Relaxed structures: Pb4SeTe3

One point defect at a time was put into Pb4SeTe3: Pb vacancy (site 1 of 3); Pb vacancy (site 3 of 3); O interstitial. The perfect cell has 32 atoms. Its lattice was held, and the atoms relaxed.

A neutral Pb vacancy (site 1 of 3) in Pb4SeTe3 (Pmmm), 32-atom cell, relaxed in r2SCAN:
{"group": "Fmm2", "cell": {"a": 12.955, "b": 18.205, "c": 18.217}, "sites": [["Pb", "4a", 0, 0, 0.105], ["Pb", "4a", 0, 0, 0.3805], ["Pb", "4a", 0, 0, 0.6091], ["Pb", "8c", 0, 0.245, 0.6178], ["Pb", "8c", 0, 0.2476, 0.873], ["Pb", "16e", 0.2366, 0.1243, 0.9993], ["Pb", "16e", 0.2475, 0.1225, 0.7521], ["Se", "8c", 0, 0.1222, 0.5027], ["Se", "8c", 0, 0.1277, 0.0055], ["Te", "8b", 0.25, 0.25, 0.1275], ["Te", "8b", 0.25, 0.25, 0.3761], ["Te", "8c", 0, 0.1263, 0.2528], ["Te", "8c", 0, 0.1282, 0.75], ["Te", "8d", 0.2488, 0, 0.3779], ["Te", "8d", 0.2499, 0, 0.6259]]}

A neutral Pb vacancy (site 1 of 3) in Pb4SeTe3 (Pmmm), 32-atom cell, relaxed in PBEsol:
{"group": "Fmm2", "cell": {"a": 12.778, "b": 17.969, "c": 17.959}, "sites": [["Pb", "4a", 0, 0, 0.3837], ["Pb", "4a", 0, 0, 0.6185], ["Pb", "4a", 0, 0, 0.8889], ["Pb", "8c", 0, 0.2466, 0.3808], ["Pb", "8c", 0, 0.2478, 0.1196], ["Pb", "16e", 0.2413, 0.1241, 0.0014], ["Pb", "16e", 0.248, 0.1231, 0.2486], ["Se", "8c", 0, 0.1249, 0.5003], ["Se", "8c", 0, 0.1304, 0.9949], ["Te", "8b", 0.25, 0.25, 0.1252], ["Te", "8b", 0.25, 0.25, 0.3746], ["Te", "8c", 0, 0.1248, 0.2506], ["Te", "8c", 0, 0.125, 0.7499], ["Te", "8d", 0.2496, 0, 0.1241], ["Te", "8d", 0.2498, 0, 0.3752]]}

A neutral Pb vacancy (site 3 of 3) in Pb4SeTe3 (Pmmm), 32-atom cell, spin-polarized, relaxed in r2SCAN:
{"group": "Fmmm", "cell": {"a": 12.955, "b": 18.205, "c": 18.217}, "sites": [["Pb", "4a", 0, 0, 0], ["Pb", "8c", 0, 0.25, 0.25], ["Pb", "8h", 0, 0.2467, 0.5], ["Pb", "8i", 0, 0, 0.2525], ["Pb", "32p", 0.2473, 0.1248, 0.3687], ["Se", "8d", 0.25, 0, 0.25], ["Se", "8f", 0.25, 0.25, 0.25], ["Te", "8e", 0.25, 0.25, 0], ["Te", "8g", 0.2429, 0, 0], ["Te", "16m", 0, 0.1233, 0.3762], ["Te", "16m", 0, 0.1248, 0.1249]]}

A neutral Pb vacancy (site 3 of 3) in Pb4SeTe3 (Pmmm), 32-atom cell, spin-polarized, relaxed in PBEsol:
{"group": "Fmmm", "cell": {"a": 12.778, "b": 17.959, "c": 17.969}, "sites": [["Pb", "4a", 0, 0, 0], ["Pb", "8c", 0, 0.25, 0.25], ["Pb", "8h", 0, 0.2485, 0.5], ["Pb", "8i", 0, 0, 0.2526], ["Pb", "32p", 0.2479, 0.1306, 0.3758], ["Se", "8e", 0.25, 0.25, 0], ["Se", "8f", 0.25, 0.25, 0.25], ["Te", "8d", 0.25, 0, 0.25], ["Te", "8g", 0.2493, 0, 0], ["Te", "16m", 0, 0.1233, 0.3773], ["Te", "16m", 0, 0.1248, 0.125]]}

A neutral O interstitial in Pb4SeTe3 (Pmmm), 32-atom cell, relaxed in r2SCAN:
33
Lattice="-9.1026 -6.4774 0 9.1026 -6.4774 0 0 -6.4774 9.1086" pbc="T T T"
Te 2.264 -2.892 0.493
Te -0.025 -6.476 2.245
Te 4.553 -6.476 2.245
Te -0.003 -12.954 2.286
Pb -0.089 -9.754 2.293
Pb 4.617 -9.754 2.293
Te -4.572 -6.476 2.286
Pb -4.298 -9.798 2.413
Pb -0.277 -3.32 2.413
Pb 2.264 -13.236 4.521
Pb -2.293 -12.776 4.511
Se 2.264 -9.655 4.458
Pb 2.264 -6.701 4.457
Pb -2.282 -6.299 4.511
Se -2.176 -9.824 4.589
Se 6.704 -9.824 4.589
Se -6.839 -9.686 4.584
Pb 0.068 -16.256 6.649
Pb -4.643 -9.778 6.649
Pb 0.197 -9.837 6.619
Pb 4.33 -9.837 6.619
Te -4.596 -12.984 6.813
Te -0.055 -13.023 6.8
Te 4.583 -13.023 6.8
Te 0.021 -6.506 6.813
O 2.264 -10.378 7.873
Pb 2.264 -12.753 8.945
Pb -6.839 -12.703 9.035
Te -2.306 -16.25 9.104
Te 2.264 -15.978 9.054
Pb -2.325 -13.091 9.061
Pb 6.852 -13.091 9.061
Te -2.269 -9.773 9.104

A neutral O interstitial in Pb4SeTe3 (Pmmm), 32-atom cell, relaxed in PBEsol:
33
Lattice="-8.9844 -6.3889 0 8.9844 -6.3889 0 0 -6.3889 8.9796" pbc="T T T"
Te 2.234 -2.807 0.514
Te 0.003 -12.8 2.231
Te -4.519 -6.411 2.231
Te -0.028 -6.409 2.198
Te 4.497 -6.409 2.198
Pb -0.064 -9.622 2.279
Pb 4.532 -9.622 2.279
Pb -4.259 -9.665 2.409
Pb -0.257 -3.276 2.409
Se 2.234 -9.574 4.363
Pb 2.234 -6.596 4.398
Pb 2.234 -13.027 4.463
Pb -2.259 -12.618 4.451
Se -6.75 -9.595 4.461
Se -2.144 -9.637 4.542
Se 6.613 -9.637 4.542
Pb -2.257 -6.229 4.451
Pb 0.041 -16.033 6.564
Pb 0.156 -9.69 6.55
Pb 4.312 -9.69 6.55
Pb -4.557 -9.644 6.564
Te -0.052 -12.859 6.695
Te 4.52 -12.859 6.695
Te -4.532 -12.82 6.699
Te 0.017 -6.431 6.699
O 2.234 -10.234 7.769
Pb 2.234 -12.527 8.848
Te -2.278 -16.06 8.938
Te 2.234 -15.723 8.932
Pb -2.291 -12.922 8.934
Pb 6.759 -12.922 8.934
Pb -6.75 -12.482 8.899
Te -2.238 -9.671 8.938
